Magnetic moments of LiGd2Ge2Si (Pnnm)

The starting structure is that of LiSr2Ge3 (Pnnm), with Sr replaced by Gd, and the Ge on one of its sites replaced by Si.

VASP relaxed the atoms and the lattice in PBE+U, with PBE PAW potentials (Li_sv, Si, Ge_d, Gd), a 520 eV cutoff, Gaussian smearing of 0.1 eV, U = 6 eV on Gd f and 3×3×6 k-points along the computed cell's own vectors. The spins are collinear and spin–orbit coupling is left out, so no moment has an orbital part. An atom's moment is the part within a sphere round it, so the atoms' moments needn't add up to the cell's. In a test, a search of spin orders like the one below ended with antiparallel spins for three in four known antiferromagnets, and with parallel ones for seven in eight ferromagnets.

Computing times, on virtual CPUs of a shared Intel Xeon server
Method | k-points | Work | Runs | Total CPU time
PBE+U (VASP) | 3×3×6 | 1 cell of 24 atoms, relaxed | 4 | 20 h
A total includes any relaxation, mostly from another method's geometry, and further runs for band edges, spin states, other properties or references, whose cells and meshes can differ.

The PBE+U formation energy is against the pure elements, each relaxed by the same method, and has no fitted corrections. In a test on known compounds, such values lay typically 0.05 eV per atom from measured enthalpies, and over 0.18 in one case of ten. It doesn't show whether the crystal is stable against other compounds.

The crystal is orthorhombic (Pnnm). Its 24-atom cell in POSCAR format:
LiGd2Ge2Si
1.0
10.6288 0 0
0 11.1907 0
0 0 4.2437
Li Si Ge Gd
4 4 8 8
Direct
0.1314 0.2166 0.5
0.8686 0.7834 0.5
0.6314 0.2834 0
0.3686 0.7166 0
0.5255 0.3984 0.5
0.4745 0.6016 0.5
0.0255 0.1016 0
0.9745 0.8984 0
0.7512 0.3542 0.5
0.2488 0.6458 0.5
0.2512 0.1458 0
0.7488 0.8542 0
0.113 0.4463 0.5
0.887 0.5537 0.5
0.613 0.0537 0
0.387 0.9463 0
0.5554 0.8492 0.5
0.4446 0.1508 0.5
0.0554 0.6508 0
0.9446 0.3492 0
0.8252 0.0666 0.5
0.1748 0.9334 0.5
0.3252 0.4334 0
0.6748 0.5666 0

Spin moments in μB, in the same order of atoms:
PBE+U: 0.00 0.00 0.00 0.00 −0.03 −0.03 −0.03 −0.03 −0.03 −0.03 −0.03 −0.03 0.00 0.00 0.00 0.00 6.98 6.98 6.98 6.98 6.96 6.96 6.96 6.96

Net spin moment of the 24-atom cell: PBE+U gives 58.89 μB
Formation energy: PBE+U gives −0.652 eV/atom
Volume: PBE+U gives 21.03 Å³ per atom

In PBE+U the state given has parallel spins, and no gap or one of under 0.1 eV. Its spins started with sizes of 7 μB on Gd. The crystal was first relaxed from a start with parallel spins, and two other patterns of signs were then tried at that geometry. The first state is the one given. The nearest other had antiparallel spins that don't cancel, with a net moment of 44.22 μB for this cell, and lay 3 meV per atom of Gd above it. So small a difference leaves the true order open. The relaxation kept the symmetry of the atoms and their starting spins. Any distortions of under 0.02 Å were then averaged out.